Relaxed structures: LiTl2SbCl6

In LiTl2SbCl6, one Sb atom in 4 was replaced by Ti, Ge or Sn. All runs used one cell of 40 atoms, in which the atoms and the lattice relaxed.

LiTl2SbCl6 (C2/m), relaxed in HSE06:
{"group": "C2/m", "cell": {"a": 12.657, "b": 7.331, "c": 7.407, "beta": 125.8}, "sites": [["Cl", "4i", 0.2474, 0, 0.1755], ["Cl", "8j", 0.0395, 0.2476, 0.2886], ["Li", "2a", 0, 0, 0], ["Sb", "2d", 0, 0.5, 0.5], ["Tl", "4i", 0.2492, 0.5, 0.2621]]}

LiTl2SbCl6 (C2/m), relaxed in PBEsol:
{"group": "C2/m", "cell": {"a": 12.413, "b": 7.162, "c": 7.305, "beta": 125.98}, "sites": [["Cl", "4i", 0.2445, 0, 0.3252], ["Cl", "8j", 0.045, 0.2447, 0.7984], ["Li", "2a", 0, 0, 0], ["Sb", "2d", 0, 0.5, 0.5], ["Tl", "4i", 0.2481, 0.5, 0.2328]]}

LiTl2SbCl6 (C2/m), relaxed in r2SCAN:
{"group": "C2/m", "cell": {"a": 12.545, "b": 7.251, "c": 7.377, "beta": 125.95}, "sites": [["Cl", "4i", 0.245, 0, 0.3191], ["Cl", "8j", 0.0408, 0.2458, 0.7934], ["Li", "2a", 0, 0, 0], ["Sb", "2d", 0, 0.5, 0.5], ["Tl", "4i", 0.2484, 0.5, 0.2364]]}

Ti substituting for Sb in LiTl2SbCl6 (C2/m), 1 in 4, spin-polarized, relaxed in HSE06:
{"group": "C2/m", "cell": {"a": 14.662, "b": 14.523, "c": 12.613, "beta": 125.4}, "sites": [["Cl", "4i", 0.0855, 0, 0.7502], ["Cl", "4i", 0.0878, 0.5, 0.7289], ["Cl", "8j", 0.0948, 0.2489, 0.2539], ["Cl", "8j", 0.1314, 0.3804, 0.5274], ["Cl", "8j", 0.1403, 0.3777, 0.032], ["Cl", "8j", 0.1471, 0.1271, 0.5407], ["Cl", "8j", 0.1503, 0.1233, 0.0417], ["Li", "4f", 0.25, 0.25, 0.5], ["Li", "4i", 0.2339, 0, 0.9833], ["Sb", "2c", 0, 0, 0.5], ["Sb", "4g", 0, 0.2505, 0], ["Ti", "2d", 0, 0.5, 0.5], ["Tl", "4i", 0.1268, 0.5, 0.253], ["Tl", "4i", 0.1463, 0, 0.2604], ["Tl", "8j", 0.1266, 0.2581, 0.7431]]}

Ti substituting for Sb in LiTl2SbCl6 (C2/m), 1 in 4, spin-polarized, relaxed in PBEsol:
{"group": "C2/m", "cell": {"a": 14.486, "b": 14.2, "c": 12.309, "beta": 125.86}, "sites": [["Cl", "4i", 0.0842, 0, 0.7553], ["Cl", "4i", 0.0879, 0.5, 0.7348], ["Cl", "8j", 0.091, 0.2471, 0.2581], ["Cl", "8j", 0.1326, 0.3794, 0.5307], ["Cl", "8j", 0.1463, 0.3787, 0.0383], ["Cl", "8j", 0.1522, 0.1275, 0.5467], ["Cl", "8j", 0.1526, 0.1217, 0.0495], ["Li", "4f", 0.25, 0.25, 0.5], ["Li", "4i", 0.2463, 0, 0.9962], ["Sb", "2c", 0, 0, 0.5], ["Sb", "4g", 0, 0.2488, 0], ["Ti", "2d", 0, 0.5, 0.5], ["Tl", "4i", 0.1257, 0.5, 0.2494], ["Tl", "4i", 0.1467, 0, 0.2673], ["Tl", "8j", 0.1287, 0.2561, 0.7436]]}

Ti substituting for Sb in LiTl2SbCl6 (C2/m), 1 in 4, spin-polarized, relaxed in r2SCAN:
{"group": "C2/m", "cell": {"a": 14.624, "b": 14.397, "c": 12.452, "beta": 125.85}, "sites": [["Cl", "4i", 0.0866, 0, 0.7543], ["Cl", "4i", 0.091, 0.5, 0.7343], ["Cl", "8j", 0.0944, 0.2462, 0.2573], ["Cl", "8j", 0.1315, 0.3795, 0.5271], ["Cl", "8j", 0.144, 0.3782, 0.0338], ["Cl", "8j", 0.1492, 0.1224, 0.0434], ["Cl", "8j", 0.1497, 0.1272, 0.5435], ["Li", "4f", 0.25, 0.25, 0.5], ["Li", "4i", 0.2446, 0, 0.9933], ["Sb", "2c", 0, 0, 0.5], ["Sb", "4g", 0, 0.2488, 0], ["Ti", "2d", 0, 0.5, 0.5], ["Tl", "4i", 0.1245, 0.5, 0.2498], ["Tl", "4i", 0.1445, 0, 0.2645], ["Tl", "8j", 0.1272, 0.2557, 0.7444]]}

Ge substituting for Sb in LiTl2SbCl6 (C2/m), 1 in 4, spin-polarized, relaxed in HSE06:
{"group": "C2/m", "cell": {"a": 14.703, "b": 14.55, "c": 12.6, "beta": 125.67}, "sites": [["Cl", "4i", 0.1454, 0, 0.7359], ["Cl", "4i", 0.1649, 0.5, 0.7512], ["Cl", "8j", 0.1035, 0.1202, 0.4715], ["Cl", "8j", 0.1056, 0.3728, 0.4586], ["Cl", "8j", 0.1063, 0.123, 0.9599], ["Cl", "8j", 0.1105, 0.377, 0.9682], ["Cl", "8j", 0.1593, 0.2467, 0.2549], ["Ge", "2c", 0, 0, 0.5], ["Li", "4f", 0.25, 0.25, 0.5], ["Li", "4i", 0.2466, 0.5, 0.9873], ["Sb", "2d", 0, 0.5, 0.5], ["Sb", "4g", 0, 0.2493, 0], ["Tl", "4i", 0.1165, 0, 0.2588], ["Tl", "4i", 0.1249, 0.5, 0.25], ["Tl", "8j", 0.1186, 0.2413, 0.7453]]}

Ge substituting for Sb in LiTl2SbCl6 (C2/m), 1 in 4, spin-polarized, relaxed in PBEsol:
{"group": "C2/m", "cell": {"a": 14.494, "b": 14.218, "c": 12.347, "beta": 125.92}, "sites": [["Cl", "4i", 0.0807, 0, 0.7535], ["Cl", "4i", 0.092, 0.5, 0.7417], ["Cl", "8j", 0.0921, 0.2429, 0.2578], ["Cl", "8j", 0.1331, 0.3774, 0.5283], ["Cl", "8j", 0.1476, 0.3782, 0.0391], ["Cl", "8j", 0.1499, 0.1217, 0.0453], ["Cl", "8j", 0.1532, 0.1281, 0.5508], ["Ge", "2d", 0, 0.5, 0.5], ["Li", "4f", 0.25, 0.25, 0.5], ["Li", "4i", 0.2442, 0, 0.992], ["Sb", "2c", 0, 0, 0.5], ["Sb", "4g", 0, 0.2486, 0], ["Tl", "4i", 0.125, 0.5, 0.2478], ["Tl", "4i", 0.1456, 0, 0.262], ["Tl", "8j", 0.1283, 0.2585, 0.7462]]}

Ge substituting for Sb in LiTl2SbCl6 (C2/m), 1 in 4, spin-polarized, relaxed in r2SCAN:
{"group": "C2/m", "cell": {"a": 14.654, "b": 14.404, "c": 12.478, "beta": 125.96}, "sites": [["Cl", "4i", 0.0865, 0, 0.7541], ["Cl", "4i", 0.092, 0.5, 0.7402], ["Cl", "8j", 0.0951, 0.245, 0.2574], ["Cl", "8j", 0.1326, 0.3786, 0.5285], ["Cl", "8j", 0.1445, 0.3776, 0.0334], ["Cl", "8j", 0.1476, 0.1222, 0.0423], ["Cl", "8j", 0.1494, 0.1276, 0.5439], ["Ge", "2d", 0, 0.5, 0.5], ["Li", "4f", 0.25, 0.25, 0.5], ["Li", "4i", 0.2454, 0, 0.9938], ["Sb", "2c", 0, 0, 0.5], ["Sb", "4g", 0, 0.2486, 0], ["Tl", "4i", 0.1238, 0.5, 0.2481], ["Tl", "4i", 0.1419, 0, 0.2614], ["Tl", "8j", 0.1271, 0.2571, 0.7466]]}

Sn substituting for Sb in LiTl2SbCl6 (C2/m), 1 in 4, spin-polarized, relaxed in HSE06:
{"group": "C2/m", "cell": {"a": 14.797, "b": 14.64, "c": 12.635, "beta": 125.8}, "sites": [["Cl", "4i", 0.1591, 0, 0.7494], ["Cl", "4i", 0.163, 0.5, 0.7525], ["Cl", "8j", 0.1051, 0.1252, 0.4628], ["Cl", "8j", 0.1054, 0.3736, 0.4598], ["Cl", "8j", 0.1056, 0.1236, 0.9608], ["Cl", "8j", 0.1073, 0.3763, 0.9623], ["Cl", "8j", 0.1615, 0.2487, 0.2534], ["Li", "4f", 0.25, 0.25, 0.5], ["Li", "4i", 0.2487, 0.5, 0.998], ["Sb", "2d", 0, 0.5, 0.5], ["Sb", "4g", 0, 0.2495, 0], ["Sn", "2c", 0, 0, 0.5], ["Tl", "4i", 0.1191, 0.5, 0.2497], ["Tl", "4i", 0.1193, 0, 0.2533], ["Tl", "8j", 0.1193, 0.2482, 0.7501]]}

Sn substituting for Sb in LiTl2SbCl6 (C2/m), 1 in 4, spin-polarized, relaxed in PBEsol:
{"group": "C2/m", "cell": {"a": 14.593, "b": 14.302, "c": 12.405, "beta": 126.01}, "sites": [["Cl", "4i", 0.0859, 0, 0.755], ["Cl", "4i", 0.0881, 0.5, 0.753], ["Cl", "8j", 0.0887, 0.2481, 0.256], ["Cl", "8j", 0.1461, 0.3729, 0.542], ["Cl", "8j", 0.1489, 0.3777, 0.0435], ["Cl", "8j", 0.1492, 0.1222, 0.0449], ["Cl", "8j", 0.15, 0.1278, 0.5464], ["Li", "4f", 0.25, 0.25, 0.5], ["Li", "4i", 0.2487, 0, 0.9984], ["Sb", "2c", 0, 0, 0.5], ["Sb", "4g", 0, 0.2496, 0], ["Sn", "2d", 0, 0.5, 0.5], ["Tl", "4i", 0.1322, 0.5, 0.2506], ["Tl", "4i", 0.1361, 0, 0.2543], ["Tl", "8j", 0.1324, 0.2519, 0.751]]}

Sn substituting for Sb in LiTl2SbCl6 (C2/m), 1 in 4, spin-polarized, relaxed in r2SCAN:
{"group": "C2/m", "cell": {"a": 14.733, "b": 14.486, "c": 12.526, "beta": 126.02}, "sites": [["Cl", "4i", 0.1612, 0, 0.7523], ["Cl", "4i", 0.1654, 0.5, 0.755], ["Cl", "8j", 0.1056, 0.3729, 0.4582], ["Cl", "8j", 0.1057, 0.1228, 0.9591], ["Cl", "8j", 0.1057, 0.1262, 0.4621], ["Cl", "8j", 0.1072, 0.3771, 0.9607], ["Cl", "8j", 0.164, 0.2485, 0.2558], ["Li", "4f", 0.25, 0.25, 0.5], ["Li", "4i", 0.2492, 0.5, 0.9981], ["Sb", "2d", 0, 0.5, 0.5], ["Sb", "4g", 0, 0.2496, 0], ["Sn", "2c", 0, 0, 0.5], ["Tl", "4i", 0.1199, 0, 0.254], ["Tl", "4i", 0.1201, 0.5, 0.2501], ["Tl", "8j", 0.12, 0.2483, 0.7506]]}
